Relaxed structures: Cd3Zn2Te5

In Cd3Zn2Te5, one Cd atom in 9 (site 3 of 3) was replaced by Ga or Pb. All runs used one cell of 30 atoms, in which the atoms and the lattice relaxed.

Cd3Zn2Te5 (Cm), relaxed in PBEsol (VASP):
{"group": "Cm", "cell": {"a": 7.732, "b": 4.465, "c": 18.52, "beta": 98.02}, "sites": [["Cd", "2a", 0.0005, 0, 0.0013], ["Cd", "2a", 0.0975, 0.5, 0.7922], ["Cd", "2a", 0.4035, 0, 0.2107], ["Te", "2a", 0.0511, 0, 0.1537], ["Te", "2a", 0.1481, 0.5, 0.9445], ["Te", "2a", 0.2452, 0, 0.7356], ["Te", "2a", 0.3499, 0.5, 0.5499], ["Te", "2a", 0.4546, 0, 0.3635], ["Zn", "2a", 0.1974, 0, 0.5923], ["Zn", "2a", 0.3022, 0.5, 0.4062]]}

Ga substituting for Cd (site 3 of 3) in Cd3Zn2Te5 (Cm), 1 in 9, spin-polarized, relaxed in PBEsol (VASP):
30
Lattice="6.6826 3.8508 0.0048 -0.0064 7.7127 -0.0048 -2.2097 1.2758 18.3741" pbc="T T T"
Te -0.006 2.573 1.012
Te 4.445 10.282 1.012
Te 2.207 6.435 1.087
Cd 0.014 2.557 3.8
Ga 2.236 6.418 3.837
Cd 4.469 10.273 3.8
Te 0.055 5.16 4.859
Te 4.415 5.16 4.863
Te 2.235 8.936 4.859
Zn 0.021 5.14 7.517
Zn 4.46 5.134 7.522
Zn 2.235 8.976 7.517
Te 2.237 3.841 8.264
Te 0.002 7.708 8.263
Te 4.469 7.706 8.264
Zn 2.232 3.849 10.909
Zn 0.003 7.707 10.907
Zn 4.459 7.706 10.909
Te 0.003 2.569 11.688
Te 2.23 6.422 11.688
Te 4.453 10.277 11.688
Cd 0.017 2.563 14.488
Cd 2.234 6.419 14.488
Cd 4.465 10.267 14.488
Te 4.466 5.131 15.541
Te 0.007 5.135 15.553
Te 2.233 8.99 15.553
Cd 0.016 5.148 18.344
Cd 4.477 5.124 18.328
Cd 2.226 8.976 18.344

Pb substituting for Cd (site 3 of 3) in Cd3Zn2Te5 (Cm), 1 in 9, relaxed in PBEsol (VASP):
30
Lattice="6.703 3.8709 0.0001 0.0009 7.7404 -0.0001 -2.2338 1.2897 18.668" pbc="T T T"
Te 2.24 6.447 0.568
Te 0.002 2.576 1.07
Te 4.474 10.321 1.07
Pb 2.224 6.457 3.698
Cd -0.006 2.579 3.897
Cd 4.468 10.327 3.897
Te -0.092 5.108 5.077
Te 4.545 5.117 5.074
Te 2.234 9.137 5.077
Zn -0.012 5.145 7.711
Zn 4.487 5.15 7.711
Zn 2.242 9.049 7.711
Te 2.237 3.884 8.483
Te 0.018 7.731 8.467
Te 4.459 7.732 8.483
Zn 2.23 3.882 11.126
Zn 0.004 7.738 11.104
Zn 4.457 7.739 11.126
Te -0.004 2.575 11.888
Te 2.223 6.457 11.914
Te 4.472 10.328 11.888
Cd 0.005 2.548 14.696
Cd 2.211 6.464 14.721
Cd 4.499 10.333 14.696
Te 0 5.115 15.744
Te 4.443 5.176 15.741
Te 2.274 9.054 15.744
Cd 0.003 5.064 18.547
Cd 4.395 5.203 18.544
Cd 2.32 9.077 18.547
